Relaxed structures: In2AlPSb2

Films of In2AlPSb2 with (010) faces were cut to different thicknesses. Each has the bulk's composition, and bare surfaces. Indices refer to the conventional cell of the ordered crystal (Cm). The in-plane lattice was held at the bulk's, and all atoms relaxed.

The (010) surface of In2AlPSb2 (Cm), 4.4 Å film, relaxed in PBEsol (GPAW):
12
Lattice="13.0252 0.0005 0 -0.0458 6.1527 0 0 0 15.1894" pbc="T T F"
Sb 8.734 1.66 6.034
Sb 4.152 1.847 6.094
P 0.096 1.835 6.541
In 6.511 2.918 7.161
Al 2.036 2.796 7.401
In 10.931 2.789 7.362
In 4.395 5.865 7.828
Al 8.525 5.873 7.788
In -0.025 5.994 8.029
P 6.586 4.912 8.648
Sb 10.642 4.923 9.095
Sb 2.199 4.736 9.155

The (010) surface of In2AlPSb2 (Cm), 6.6 Å film, relaxed in PBEsol (GPAW):
18
Lattice="13.0252 0.0005 0 -0.0458 6.1527 0 0 0 17.3789" pbc="T T F"
Sb 4.233 1.544 6.144
Sb 8.64 1.371 6.242
P 0.104 1.577 6.363
In 10.977 2.762 6.91
In 6.476 3.014 6.945
Al 2.015 2.747 6.959
Al 8.508 0.211 8.689
In 4.486 0.262 8.689
In 0.057 0.453 8.689
Sb 2.138 4.749 8.689
P 6.546 4.899 8.689
Sb 10.753 4.93 8.689
Al 2.015 2.747 10.42
In 6.476 3.014 10.434
In 10.977 2.762 10.469
P 0.104 1.577 11.016
Sb 8.64 1.371 11.136
Sb 4.233 1.544 11.235

The (010) surface of In2AlPSb2 (Cm), 8.8 Å film, relaxed in PBEsol (GPAW):
24
Lattice="13.0252 0.0005 0 -0.0458 6.1527 0 0 0 19.5683" pbc="T T F"
Sb 8.652 1.398 6.148
Sb 4.21 1.577 6.097
P 0.113 1.547 6.412
In 10.981 2.69 7.026
Al 2.011 2.691 7.089
In 6.476 2.91 7.074
In 4.457 0.109 8.506
Al 8.53 0.081 8.474
In 0.056 0.348 8.664
P 6.555 4.846 8.716
Sb 10.757 4.846 8.754
Sb 2.122 4.646 8.851
Sb 8.657 1.57 10.717
Sb 4.267 1.769 10.814
P 0.066 1.77 10.852
In 6.545 3.425 10.904
Al 1.994 3.157 11.094
In 10.947 3.186 11.063
In 4.445 5.766 12.543
Al 8.501 5.768 12.48
In 12.966 5.986 12.495
P 6.603 4.624 13.157
Sb 2.116 4.474 13.42
Sb 10.699 4.653 13.471
